Computed properties of Cd6Sb3As (R-3m)

Cd6Sb3As was derived from Zn6P3As (R-3m; itself made from Zn3P2 by substitution) by replacing P by Sb, then replacing Zn by Cd.

The geometry is from r2SCAN (VASP, 450 eV cutoff) under symmetry constraints. Values from PBEsol (VASP) and the machine-learned potential MACE-MPA-0 follow a separate relaxation.

Computing times, on virtual CPUs of a shared Intel Xeon server
Method | k-points | One run
r2SCAN (VASP) | 5×5×5 | not given
r2SCAN (GPAW) | 5×5×5 | 9.4 min on 8 CPUs
PBEsol (VASP) | 5×5×5 | not given
LAK (VASP) | 5×5×5 | not given
HSE03 (VASP) | 3×3×3 | not given
MACE-MPA-0 | n/a | under 1 s on 1 CPU
One run is the wall time to compute the 10-atom cell from scratch, at fixed geometry with those k-points, plus any analysis of its bands, orbitals and charges, which differs between methods.

A machine-learned potential finds that this structure, once disturbed, distorts and gains at least 93 meV per atom. The density of states is a broadened average over interpolated bands, and can be 20% or more from the value at the Fermi level itself.

The crystal is trigonal (R-3m). Its primitive cell in POSCAR format:
Cd6Sb3As
1.0
4.6383 2.6779 3.9686
-4.6383 2.6779 3.9686
0 -5.3559 3.9686
Sb Cd As
3 6 1
Direct
0 0.5 0.5
0.5 0.5 0
0.5 0 0.5
0.2484 0.7712 0.2484
0.2484 0.2484 0.7712
0.7516 0.2288 0.7516
0.7516 0.7516 0.2288
0.2288 0.7516 0.7516
0.7712 0.2484 0.2484
0 0 0

Formation energy (eV/atom): r2SCAN gives 0.045, PBEsol gives 0.141, MACE-MPA-0 gives 0.092
Volume per atom (Å³): r2SCAN gives 29.58, PBEsol gives 28.74, MACE-MPA-0 gives 30.74
Bulk modulus (GPa): MACE-MPA-0 gives 34
Density of states at E_F (states/eV per atom): r2SCAN gives 0.28, PBEsol gives 0.32

It has no band gap in r2SCAN.

At 0 K, MACE-MPA-0 finds it unstable, with imaginary vibration at the zone centre (down to 48i cm⁻¹). In r2SCAN it is unstable against its elements.